Computed properties of PdPtGe2 (P4/mmm)

PdPtGe2 was modelled from RuPtGe2 (P4/mmm; itself made from CoSi by substitution) by replacing Ru by Pd.

Method
Structure relaxed by r2SCAN in our DFT code. Relaxed separately: PBEsol (our DFT code), the machine-learned potential MACE-MPA-0 and MS2 (VASP).

Computing times, on virtual CPUs of a shared Intel Xeon (Granite Rapids) server
Method | k-points | One run
r2SCAN (our DFT code) | 11×11×6 | 55 s on 1 CPU
r2SCAN (VASP) | 11×11×6 | not given
PBEsol (our DFT code) | 11×11×6 | 25 s on 1 CPU
MS2 (VASP) | 11×11×6 | not given
MACE-MPA-0 | n/a | under 1 s on 1 CPU
One run is the wall time to compute the 4-atom cell from scratch, at fixed geometry with those k-points, plus any analysis of its bands, orbitals and charges, which differs between methods.

A machine-learned potential finds that this structure, once disturbed, distorts and gains at least 132 meV per atom. The density of states is a broadened average over interpolated bands, and can be 20% or more from the value at the Fermi level itself. The Fermi velocity is from interpolated bands, which at times puts it 10 to 20% too low.

Structure
The crystal is tetragonal, P4/mmm (No. 123), with a = 3.172 Å, c = 6.226 Å. Its sites are Ge 2h (1/2, 1/2, 0.254); Pd 1a (0, 0, 0); Pt 1b (0, 0, 1/2).

Stability
At 0 K, PBEsol finds no imaginary vibration at the zone centre, though MACE-MPA-0 finds it unstable, with imaginary vibration in a supercell of 16 atoms (down to 48i cm⁻¹).

Properties
Property | Method and value
Formation energy (eV/atom) | r2SCAN gives −0.100, PBEsol gives −0.236, MACE-MPA-0 gives −0.207, MS2 gives −0.243
Volume per atom (Å³) | r2SCAN gives 15.67, PBEsol gives 15.36, MACE-MPA-0 gives 16.15, MS2 gives 15.35
Bulk modulus (GPa) | PBEsol gives 155, MACE-MPA-0 gives 120
Density of states at E_F (states/eV per atom) | r2SCAN gives 0.42, PBEsol gives 0.45, MS2 gives 0.43
Shear modulus (GPa) | PBEsol gives 20, MACE-MPA-0 gives 2
Debye temperature from elasticity (K) | PBEsol gives 176, MACE-MPA-0 gives 51
Highest phonon at Γ (cm⁻¹) | PBEsol gives 200, MACE-MPA-0 gives 150
Mean Fermi velocity (10⁵ m/s) | r2SCAN gives 7.5, PBEsol gives 7.2, MS2 gives 7.4

It has no band gap in r2SCAN.